Relaxed structures: MgZnO2

A uniaxial stress strained MgZnO2 along [110]. Positive strain is tensile. Indices refer to the conventional cell of the ordered crystal (P4/mmm). On the cubic axes of the simpler crystal in which Mg and Zn aren't told apart, [110] is of the type <100>. The atoms and the rest of the lattice relaxed, so that the only stress is the imposed one.

MgZnO2 (P4/mmm), -0.8% uniaxial strain along [110], relaxed in PBE (VASP):
{"group": "Cmmm", "cell": {"a": 4.265, "b": 4.312, "c": 4.301}, "sites": [["Mg", "2c", 0, 0.5, 0.5], ["O", "2b", 0, 0.5, 0], ["O", "2d", 0, 0, 0.5], ["Zn", "2a", 0, 0, 0]]}

MgZnO2 (P4/mmm), -1.6% uniaxial strain along [110], relaxed in PBE (VASP):
{"group": "Cmmm", "cell": {"a": 4.231, "b": 4.324, "c": 4.312}, "sites": [["Mg", "2c", 0, 0.5, 0.5], ["O", "2b", 0, 0.5, 0], ["O", "2d", 0, 0, 0.5], ["Zn", "2a", 0, 0, 0]]}

MgZnO2 (P4/mmm), -2.4% uniaxial strain along [110], relaxed in PBE (VASP):
{"group": "Cmmm", "cell": {"a": 4.196, "b": 4.337, "c": 4.324}, "sites": [["Mg", "2c", 0, 0.5, 0.5], ["O", "2b", 0, 0.5, 0], ["O", "2d", 0, 0, 0.5], ["Zn", "2a", 0, 0, 0]]}

MgZnO2 (P4/mmm), -2.4% uniaxial strain along [110], other dimensions held, relaxed in PBE (VASP):
{"group": "Cmmm", "cell": {"a": 4.196, "b": 4.3, "c": 4.29}, "sites": [["Mg", "2c", 0, 0.5, 0.5], ["O", "2b", 0, 0.5, 0], ["O", "2d", 0, 0, 0.5], ["Zn", "2a", 0, 0, 0]]}
